Relaxed structures: MnAlGe

In MnAlGe, every Ge atom was replaced by Si, Sn or Pb. Each began in the structure of MnAlGe, and the atoms and the lattice relaxed within its symmetry.

MnAlGe (P4/nmm), spin-polarized, relaxed in LDA (GPAW):
{"group": "P4/nmm", "origin": 2, "cell": {"a": 3.843, "c": 5.705}, "sites": [["Al", "2c", 0.25, 0.25, 0.7102], ["Ge", "2c", 0.25, 0.25, 0.2698], ["Mn", "2a", 0.25, 0.75, 0]]}

MnAlPb (P4/nmm), spin-polarized, relaxed in LDA (GPAW) (doubtful):
{"group": "P4/nmm", "origin": 2, "cell": {"a": 4.101, "c": 6.163}, "sites": [["Al", "2c", 0.25, 0.25, 0.7704], ["Mn", "2a", 0.25, 0.75, 0], ["Pb", "2c", 0.25, 0.25, 0.3095]]}

MnAlPb (P4/nmm), held on the lattice of MnAlGe, spin-polarized, relaxed in PBEsol (VASP) (doubtful):
{"group": "P4/nmm", "origin": 2, "cell": {"a": 3.849, "c": 5.825}, "sites": [["Al", "2c", 0.25, 0.25, 0.7579], ["Mn", "2a", 0.25, 0.75, 0], ["Pb", "2c", 0.25, 0.25, 0.3155]]}
